Relaxed structures: CuGaCr4S8

A uniaxial stress strained CuGaCr4S8 along [111]. Positive strain is tensile. The atoms and the rest of the lattice relaxed, so that the only stress is the imposed one.

CuGaCr4S8 (F-43m), -2% uniaxial strain along [111], spin-polarized, relaxed in PBE (Quantum ESPRESSO) (doubtful):
{"group": "R3m", "cell": {"a": 7.09, "c": 16.933}, "sites": [["Cr", "3a", 0, 0, 0.8786], ["Cr", "9b", 0.1718, 0.3436, 0.7071], ["Cu", "3a", 0, 0, 0.2517], ["Ga", "3a", 0, 0, 0.4987], ["S", "3a", 0, 0, 0.1168], ["S", "3a", 0, 0, 0.6349], ["S", "9b", 0.0226, 0.5113, 0.6279], ["S", "9b", 0.1795, 0.3591, 0.4548]]}

CuGaCr4S8 (F-43m), -1% uniaxial strain along [111], spin-polarized, relaxed in PBE (Quantum ESPRESSO) (doubtful):
{"group": "R3m", "cell": {"a": 7.07, "c": 17.106}, "sites": [["Cr", "3a", 0, 0, 0.8787], ["Cr", "9b", 0.1718, 0.3436, 0.7071], ["Cu", "3a", 0, 0, 0.2509], ["Ga", "3a", 0, 0, 0.4994], ["S", "3a", 0, 0, 0.1166], ["S", "3a", 0, 0, 0.6349], ["S", "9b", 0.0229, 0.5114, 0.6279], ["S", "9b", 0.1797, 0.3593, 0.4549]]}

CuGaCr4S8 (F-43m), +1% uniaxial strain along [111], spin-polarized, relaxed in PBE (Quantum ESPRESSO) (doubtful):
{"group": "R3m", "cell": {"a": 7.033, "c": 17.452}, "sites": [["Cr", "3a", 0, 0, 0.8789], ["Cr", "9b", 0.1717, 0.3434, 0.707], ["Cu", "3a", 0, 0, 0.2491], ["Ga", "3a", 0, 0, 0.5006], ["S", "3a", 0, 0, 0.1161], ["S", "3a", 0, 0, 0.6348], ["S", "9b", 0.0231, 0.5116, 0.6279], ["S", "9b", 0.18, 0.3599, 0.4552]]}

CuGaCr4S8 (F-43m), +2% uniaxial strain along [111], spin-polarized, relaxed in PBE (Quantum ESPRESSO) (doubtful):
{"group": "R3m", "cell": {"a": 7.015, "c": 17.624}, "sites": [["Cr", "3a", 0, 0, 0.8791], ["Cr", "9b", 0.1717, 0.3433, 0.707], ["Cu", "3a", 0, 0, 0.2483], ["Ga", "3a", 0, 0, 0.5012], ["S", "3a", 0, 0, 0.1159], ["S", "3a", 0, 0, 0.6348], ["S", "9b", 0.0233, 0.5116, 0.6279], ["S", "9b", 0.1801, 0.3602, 0.4554]]}

CuGaCr4S8 (F-43m), +2% uniaxial strain along [111], other dimensions held, spin-polarized, relaxed in PBE (Quantum ESPRESSO) (doubtful):
{"group": "R3m", "cell": {"a": 7.054, "c": 17.624}, "sites": [["Cr", "3a", 0, 0, 0.1209], ["Cr", "9b", 0.0102, 0.5051, 0.6264], ["Cu", "3a", 0, 0, 0.7512], ["Ga", "3a", 0, 0, 0.4992], ["S", "3a", 0, 0, 0.3651], ["S", "3a", 0, 0, 0.8843], ["S", "9b", 0.027, 0.5135, 0.8781], ["S", "9b", 0.1786, 0.3573, 0.7053]]}
